Relaxed structures: NbWC2

A uniaxial stress strained NbWC2 along [100]. Positive strain is tensile. Indices refer to the conventional cell of the ordered crystal (Pmm2). On the hexagonal axes of the simpler crystal in which Nb and W aren't told apart, [100] is of the type <0001>. The atoms and the rest of the lattice relaxed, so that the only stress is the imposed one.

NbWC2 (Pmm2), relaxed in r2SCAN (VASP):
{"group": "Pmm2", "cell": {"a": 2.852, "b": 8.979, "c": 5.157}, "sites": [["C", "1c", 0.5, 0, 0.8372], ["C", "1d", 0.5, 0.5, 0.3291], ["C", "2h", 0.5, 0.1747, 0.3405], ["C", "2h", 0.5, 0.3396, 0.8274], ["Nb", "1a", 0, 0, 0.5064], ["Nb", "2g", 0, 0.1723, 0.0002], ["W", "1b", 0, 0.5, 0.996], ["W", "2g", 0, 0.3376, 0.4975]]}

NbWC2 (Pmm2), relaxed in PBEsol (GPAW):
{"group": "Pmm2", "cell": {"a": 2.84, "b": 8.898, "c": 5.112}, "sites": [["C", "1c", 0.5, 0, 0.8358], ["C", "1d", 0.5, 0.5, 0.3299], ["C", "2h", 0.5, 0.1746, 0.3402], ["C", "2h", 0.5, 0.3393, 0.8282], ["Nb", "1a", 0, 0, 0.504], ["Nb", "2g", 0, 0.1709, 0.0001], ["W", "1b", 0, 0.5, 0.9967], ["W", "2g", 0, 0.3371, 0.4983]]}

NbWC2 (Pmm2), +1% uniaxial strain along [100], relaxed in r2SCAN (VASP):
{"group": "Pmm2", "cell": {"a": 2.88, "b": 8.963, "c": 5.146}, "sites": [["C", "1c", 0.5, 0, 0.837], ["C", "1d", 0.5, 0.5, 0.3292], ["C", "2h", 0.5, 0.1748, 0.3405], ["C", "2h", 0.5, 0.3395, 0.8276], ["Nb", "1a", 0, 0, 0.5061], ["Nb", "2g", 0, 0.1723, 0], ["W", "1b", 0, 0.5, 0.9962], ["W", "2g", 0, 0.3376, 0.4976]]}

NbWC2 (Pmm2), +1% uniaxial strain along [100], relaxed in PBEsol (GPAW):
{"group": "Pmm2", "cell": {"a": 2.868, "b": 8.88, "c": 5.101}, "sites": [["C", "1c", 0.5, 0, 0.8357], ["C", "1d", 0.5, 0.5, 0.3299], ["C", "2h", 0.5, 0.1747, 0.3402], ["C", "2h", 0.5, 0.3392, 0.8283], ["Nb", "1a", 0, 0, 0.5038], ["Nb", "2g", 0, 0.1709, 0], ["W", "1b", 0, 0.5, 0.9969], ["W", "2g", 0, 0.3371, 0.4984]]}

NbWC2 (Pmm2), +2% uniaxial strain along [100], relaxed in r2SCAN (VASP):
{"group": "Pmm2", "cell": {"a": 2.909, "b": 8.947, "c": 5.136}, "sites": [["C", "1c", 0.5, 0, 0.8368], ["C", "1d", 0.5, 0.5, 0.3293], ["C", "2h", 0.5, 0.1748, 0.3405], ["C", "2h", 0.5, 0.3395, 0.8277], ["Nb", "1a", 0, 0, 0.5058], ["Nb", "2g", 0, 0.1723, 0.9999], ["W", "1b", 0, 0.5, 0.9964], ["W", "2g", 0, 0.3376, 0.4977]]}

NbWC2 (Pmm2), +2% uniaxial strain along [100], relaxed in PBEsol (GPAW):
{"group": "Pmm2", "cell": {"a": 2.896, "b": 8.863, "c": 5.091}, "sites": [["C", "1c", 0.5, 0, 0.8355], ["C", "1d", 0.5, 0.5, 0.3299], ["C", "2h", 0.5, 0.1747, 0.3402], ["C", "2h", 0.5, 0.3392, 0.8284], ["Nb", "1a", 0, 0, 0.5035], ["Nb", "2g", 0, 0.1709, 0.9998], ["W", "1b", 0, 0.5, 0.9972], ["W", "2g", 0, 0.3372, 0.4985]]}

NbWC2 (Pmm2), +3% uniaxial strain along [100], relaxed in r2SCAN (VASP):
{"group": "Pmm2", "cell": {"a": 2.937, "b": 8.93, "c": 5.128}, "sites": [["C", "1c", 0.5, 0, 0.8366], ["C", "1d", 0.5, 0.5, 0.3294], ["C", "2h", 0.5, 0.1749, 0.3405], ["C", "2h", 0.5, 0.3395, 0.8278], ["Nb", "1a", 0, 0, 0.5054], ["Nb", "2g", 0, 0.1723, 0.9997], ["W", "1b", 0, 0.5, 0.9967], ["W", "2g", 0, 0.3377, 0.4979]]}

NbWC2 (Pmm2), +3% uniaxial strain along [100], relaxed in PBEsol (GPAW):
{"group": "Pmm2", "cell": {"a": 2.925, "b": 8.847, "c": 5.082}, "sites": [["C", "1c", 0.5, 0, 0.8353], ["C", "1d", 0.5, 0.5, 0.33], ["C", "2h", 0.5, 0.1748, 0.3403], ["C", "2h", 0.5, 0.3391, 0.8286], ["Nb", "1a", 0, 0, 0.5031], ["Nb", "2g", 0, 0.1709, 0.9997], ["W", "1b", 0, 0.5, 0.9974], ["W", "2g", 0, 0.3372, 0.4986]]}

NbWC2 (Pmm2), +3% uniaxial strain along [100], other dimensions held, relaxed in r2SCAN (VASP):
{"group": "Pmm2", "cell": {"a": 2.937, "b": 8.979, "c": 5.158}, "sites": [["C", "1c", 0.5, 0, 0.8367], ["C", "1d", 0.5, 0.5, 0.3292], ["C", "2h", 0.5, 0.1751, 0.3406], ["C", "2h", 0.5, 0.3396, 0.8276], ["Nb", "1a", 0, 0, 0.5062], ["Nb", "2g", 0, 0.1726, 0.9998], ["W", "1b", 0, 0.5, 0.9964], ["W", "2g", 0, 0.3378, 0.4977]]}

NbWC2 (Pmm2), +3% uniaxial strain along [100], other dimensions held, relaxed in PBEsol (GPAW):
{"group": "Pmm2", "cell": {"a": 2.925, "b": 8.898, "c": 5.112}, "sites": [["C", "1c", 0.5, 0, 0.8355], ["C", "1d", 0.5, 0.5, 0.3298], ["C", "2h", 0.5, 0.175, 0.3404], ["C", "2h", 0.5, 0.3393, 0.8283], ["Nb", "1a", 0, 0, 0.5037], ["Nb", "2g", 0, 0.1712, 0.9998], ["W", "1b", 0, 0.5, 0.9971], ["W", "2g", 0, 0.3373, 0.4984]]}
